Relaxed structures: GaAlP2

One point defect at a time was put into strained GaAlP2: Ga-on-Al antisite (site 1 of 2); Al-on-Ga antisite (site 1 of 2). The perfect cell has 32 atoms. Its lattice was held, and the atoms relaxed.

A neutral Ga-on-Al antisite (site 1 of 2) in GaAlP2 (R3m), under -2.4% of biaxial strain in the (0001) plane ({111} on the underlying cubic axes), 32-atom cell, relaxed in PBEsol (VASP):
{"group": "R3m", "cell": {"a": 7.529, "c": 38.267}, "sites": [["Al", "3a", 0, 0, 0.7498], ["Al", "9b", 0.0003, 0.5002, 0.7497], ["Al", "9b", 0.1667, 0.3334, 0.3326], ["Ga", "3a", 0, 0, 0.2493], ["Ga", "3a", 0, 0, 0.4998], ["Ga", "3a", 0, 0, 0.9992], ["Ga", "9b", 0.1667, 0.3333, 0.8332], ["Ga", "9b", 0.1667, 0.3335, 0.5827], ["P", "3a", 0, 0, 0.188], ["P", "3a", 0, 0, 0.4382], ["P", "3a", 0, 0, 0.688], ["P", "3a", 0, 0, 0.9377], ["P", "9b", 0.0001, 0.5, 0.9376], ["P", "9b", 0.0004, 0.5002, 0.6879], ["P", "9b", 0.1667, 0.3334, 0.7717], ["P", "9b", 0.1667, 0.3334, 0.5213]]}

A neutral Al-on-Ga antisite (site 1 of 2) in GaAlP2 (R3m), under -2.4% of biaxial strain in the (0001) plane ({111} on the underlying cubic axes), 32-atom cell, relaxed in PBEsol (VASP):
{"group": "R3m", "cell": {"a": 7.529, "c": 38.267}, "sites": [["Al", "3a", 0, 0, 0.2492], ["Al", "3a", 0, 0, 0.7498], ["Al", "3a", 0, 0, 0.9993], ["Al", "9b", 0.1667, 0.3334, 0.0831], ["Al", "9b", 0.1668, 0.3337, 0.3327], ["Ga", "3a", 0, 0, 0.4998], ["Ga", "9b", 0.0002, 0.5001, 0.4997], ["Ga", "9b", 0.1667, 0.3334, 0.5826], ["P", "3a", 0, 0, 0.1877], ["P", "3a", 0, 0, 0.4384], ["P", "3a", 0, 0, 0.6881], ["P", "3a", 0, 0, 0.9376], ["P", "9b", 0.0001, 0.5, 0.4383], ["P", "9b", 0.1667, 0.3334, 0.0213], ["P", "9b", 0.1667, 0.3334, 0.5213], ["P", "9b", 0.1669, 0.3338, 0.271]]}
